Computed properties of Ag2NiSn (Pmm2)

The starting structure is that of Ag3Sn (Pmmn), with 1/3 of the Ag replaced by Ni in one ordered arrangement.

We optimised the atoms and lattice with plane-wave PBEsol in VASP, keeping the symmetry. For comparison we relaxed it with the machine-learned potential SevenNet-l3i5.

Computing times, on virtual CPUs of a shared server
Method | k-points | One run
PBEsol (VASP) | 8×6×8 | 3.2 min on 2 CPUs
r2SCAN (VASP) | 8×6×8 | 7.1 min on 8 CPUs
SevenNet-l3i5 | n/a | under 1 s on 1 CPU
One run is the wall time to compute the 8-atom cell from scratch, at fixed geometry with those k-points, plus any analysis of its bands, orbitals and charges, which differs between methods.

The density of states is a broadened average over interpolated bands, and can be 20% or more from the value at the Fermi level itself. The properties listed below are for a state with no moment on Ni.

data_Ag2NiSn
_symmetry_space_group_name_H-M 'Pmm2'
_symmetry_Int_Tables_number 25
_cell_length_a 4.542
_cell_length_b 5.906
_cell_length_c 4.822
_cell_angle_alpha 90
_cell_angle_beta 90
_cell_angle_gamma 90
loop_
_atom_site_label
_atom_site_fract_x
_atom_site_fract_y
_atom_site_fract_z
Ni1 0 0.2556 0.8175
Ag1 0.5 0 0.6878
Ag2 0 0.5 0.3153
Ag3 0.5 0.2479 0.1725
Sn1 0 0 0.3211
Sn2 0.5 0.5 0.6958

At 0 K, SevenNet-l3i5 finds no imaginary vibration in a supercell of 64 atoms.

Property | Method and value
Formation energy (eV/atom) | PBEsol gives 0.016, SevenNet-l3i5 gives 0.019
Volume per atom (Å³) | PBEsol gives 16.17, SevenNet-l3i5 gives 17.15
Bulk modulus (GPa) | SevenNet-l3i5 gives 109
Density of states at E_F (states/eV per atom) | PBEsol gives 0.48

It has no band gap in PBEsol.